Relaxed structures: NbMoSe3Te

In NbMoSe3Te, one Se atom in 18 (site 3 of 3) was replaced by S, As or Bi. All runs used one cell of 36 atoms, in which the atoms and the lattice relaxed.

NbMoSe3Te (P-3m1), relaxed in r2SCAN+rVV10:
{"group": "P-3m1", "cell": {"a": 3.437, "c": 26.627}, "sites": [["Mo", "2d", "1/3", "2/3", 0.6205], ["Nb", "2d", "1/3", "2/3", 0.1399], ["Se", "2d", "1/3", "2/3", 0.3189], ["Se", "2d", "1/3", "2/3", 0.4402], ["Se", "2d", "1/3", "2/3", 0.7988], ["Te", "2d", "1/3", "2/3", 0.9333]]}

NbMoSe3Te (P-3m1), relaxed in rVV10:
{"group": "P-3m1", "cell": {"a": 3.484, "c": 26.71}, "sites": [["Mo", "2d", "1/3", "2/3", 0.3798], ["Nb", "2d", "1/3", "2/3", 0.8601], ["Se", "2d", "1/3", "2/3", 0.2021], ["Se", "2d", "1/3", "2/3", 0.5587], ["Se", "2d", "1/3", "2/3", 0.6818], ["Te", "2d", "1/3", "2/3", 0.0657]]}

S substituting for Se (site 3 of 3) in NbMoSe3Te (P-3m1), 1 in 18, relaxed in r2SCAN+rVV10:
{"group": "P31m", "cell": {"a": 5.942, "c": 26.589}, "sites": [["Mo", "1a", 0, 0, 0.6203], ["Mo", "2b", "1/3", "2/3", 0.6203], ["Mo", "3c", 0, 0.3272, 0.3783], ["Nb", "1a", 0, 0, 0.1402], ["Nb", "2b", "1/3", "2/3", 0.1402], ["Nb", "3c", 0, 0.3333, 0.8605], ["S", "1a", 0, 0, 0.3231], ["Se", "1a", 0, 0, 0.4407], ["Se", "1a", 0, 0, 0.799], ["Se", "2b", "1/3", "2/3", 0.3176], ["Se", "2b", "1/3", "2/3", 0.4386], ["Se", "2b", "1/3", "2/3", 0.799], ["Se", "3c", 0, 0.3333, 0.6811], ["Se", "3c", 0, 0.3333, 0.2017], ["Se", "3c", 0, 0.3335, 0.5595], ["Te", "1a", 0, 0, 0.9339], ["Te", "2b", "1/3", "2/3", 0.9338], ["Te", "3c", 0, 0.3333, 0.0668]]}

S substituting for Se (site 3 of 3) in NbMoSe3Te (P-3m1), 1 in 18, relaxed in rVV10:
{"group": "P31m", "cell": {"a": 6.022, "c": 26.703}, "sites": [["Mo", "1a", 0, 0, 0.6198], ["Mo", "2b", "1/3", "2/3", 0.6199], ["Mo", "3c", 0, 0.3269, 0.3786], ["Nb", "1a", 0, 0, 0.1405], ["Nb", "2b", "1/3", "2/3", 0.1404], ["Nb", "3c", 0, 0.3333, 0.8603], ["S", "1a", 0, 0, 0.3229], ["Se", "1a", 0, 0, 0.442], ["Se", "1a", 0, 0, 0.798], ["Se", "2b", "1/3", "2/3", 0.3171], ["Se", "2b", "1/3", "2/3", 0.4398], ["Se", "2b", "1/3", "2/3", 0.798], ["Se", "3c", 0, 0.3332, 0.2028], ["Se", "3c", 0, 0.3333, 0.6815], ["Se", "3c", 0, 0.3335, 0.5582], ["Te", "1a", 0, 0, 0.9347], ["Te", "2b", "1/3", "2/3", 0.9347], ["Te", "3c", 0, 0.3333, 0.0661]]}

As substituting for Se (site 3 of 3) in NbMoSe3Te (P-3m1), 1 in 18, relaxed in r2SCAN+rVV10:
{"group": "P31m", "cell": {"a": 5.96, "c": 26.465}, "sites": [["As", "1a", 0, 0, 0.3193], ["Mo", "1a", 0, 0, 0.6189], ["Mo", "2b", "1/3", "2/3", 0.6189], ["Mo", "3c", 0, 0.3337, 0.3797], ["Nb", "1a", 0, 0, 0.1409], ["Nb", "2b", "1/3", "2/3", 0.1417], ["Nb", "3c", 0, 0.3333, 0.86], ["Se", "1a", 0, 0, 0.4397], ["Se", "1a", 0, 0, 0.7984], ["Se", "2b", "1/3", "2/3", 0.3189], ["Se", "2b", "1/3", "2/3", 0.4403], ["Se", "2b", "1/3", "2/3", 0.7984], ["Se", "3c", 0, 0.3319, 0.2033], ["Se", "3c", 0, 0.3333, 0.558], ["Se", "3c", 0, 0.3334, 0.6799], ["Te", "1a", 0, 0, 0.9336], ["Te", "2b", "1/3", "2/3", 0.9336], ["Te", "3c", 0, 0.3341, 0.0677]]}

As substituting for Se (site 3 of 3) in NbMoSe3Te (P-3m1), 1 in 18, relaxed in rVV10:
{"group": "P31m", "cell": {"a": 6.041, "c": 26.612}, "sites": [["As", "1a", 0, 0, 0.3186], ["Mo", "1a", 0, 0, 0.619], ["Mo", "2b", "1/3", "2/3", 0.619], ["Mo", "3c", 0, 0.3338, 0.38], ["Nb", "1a", 0, 0, 0.1406], ["Nb", "2b", "1/3", "2/3", 0.1415], ["Nb", "3c", 0, 0.3333, 0.8599], ["Se", "1a", 0, 0, 0.4408], ["Se", "1a", 0, 0, 0.7975], ["Se", "2b", "1/3", "2/3", 0.3184], ["Se", "2b", "1/3", "2/3", 0.4414], ["Se", "2b", "1/3", "2/3", 0.7975], ["Se", "3c", 0, 0.3318, 0.2038], ["Se", "3c", 0, 0.3332, 0.5573], ["Se", "3c", 0, 0.3334, 0.6808], ["Te", "1a", 0, 0, 0.9344], ["Te", "2b", "1/3", "2/3", 0.9343], ["Te", "3c", 0, 0.3341, 0.0665]]}

Bi substituting for Se (site 3 of 3) in NbMoSe3Te (P-3m1), 1 in 18, relaxed in r2SCAN+rVV10:
{"group": "P31m", "cell": {"a": 5.977, "c": 26.633}, "sites": [["Bi", "1a", 0, 0, 0.3094], ["Mo", "1a", 0, 0, 0.6202], ["Mo", "2b", "1/3", "2/3", 0.62], ["Mo", "3c", 0, 0.3468, 0.3839], ["Nb", "1a", 0, 0, 0.138], ["Nb", "2b", "1/3", "2/3", 0.1391], ["Nb", "3c", 0, 0.3333, 0.8595], ["Se", "1a", 0, 0, 0.4387], ["Se", "1a", 0, 0, 0.7984], ["Se", "2b", "1/3", "2/3", 0.3224], ["Se", "2b", "1/3", "2/3", 0.4449], ["Se", "2b", "1/3", "2/3", 0.7984], ["Se", "3c", 0, 0.3315, 0.2], ["Se", "3c", 0, 0.3328, 0.5597], ["Se", "3c", 0, 0.3335, 0.6806], ["Te", "1a", 0, 0, 0.9325], ["Te", "2b", "1/3", "2/3", 0.9325], ["Te", "3c", 0, 0.3343, 0.0657]]}

Bi substituting for Se (site 3 of 3) in NbMoSe3Te (P-3m1), 1 in 18, relaxed in rVV10:
{"group": "P31m", "cell": {"a": 6.059, "c": 26.794}, "sites": [["Bi", "1a", 0, 0, 0.3082], ["Mo", "1a", 0, 0, 0.6205], ["Mo", "2b", "1/3", "2/3", 0.6204], ["Mo", "3c", 0, 0.3465, 0.3843], ["Nb", "1a", 0, 0, 0.1374], ["Nb", "2b", "1/3", "2/3", 0.1386], ["Nb", "3c", 0, 0.3333, 0.8594], ["Se", "1a", 0, 0, 0.44], ["Se", "1a", 0, 0, 0.7976], ["Se", "2b", "1/3", "2/3", 0.322], ["Se", "2b", "1/3", "2/3", 0.4461], ["Se", "2b", "1/3", "2/3", 0.7976], ["Se", "3c", 0, 0.3317, 0.2001], ["Se", "3c", 0, 0.3328, 0.5593], ["Se", "3c", 0, 0.3335, 0.6817], ["Te", "1a", 0, 0, 0.9332], ["Te", "2b", "1/3", "2/3", 0.9331], ["Te", "3c", 0, 0.3342, 0.0644]]}
